Relaxed structures: Sb2Te3

Biaxial strain was applied to Sb2Te3 in the (0001) plane. Positive strain is tensile. The atoms and the rest of the lattice relaxed, so that the only stress is the imposed one.

Sb2Te3 (R-3m), -4.5% biaxial strain in the (0001) plane, relaxed in PBE+D3(BJ) (VASP):
{"group": "R-3m", "cell": {"a": 4.08, "c": 31.297}, "sites": [["Sb", "6c", 0, 0, 0.3986], ["Te", "3a", 0, 0, 0], ["Te", "6c", 0, 0, 0.2104]]}

Sb2Te3 (R-3m), -4.5% biaxial strain in the (0001) plane, other dimensions held, relaxed in PBE+D3(BJ) (VASP):
{"group": "R-3m", "cell": {"a": 4.08, "c": 29.868}, "sites": [["Sb", "6c", 0, 0, 0.3998], ["Te", "3a", 0, 0, 0], ["Te", "6c", 0, 0, 0.2071]]}
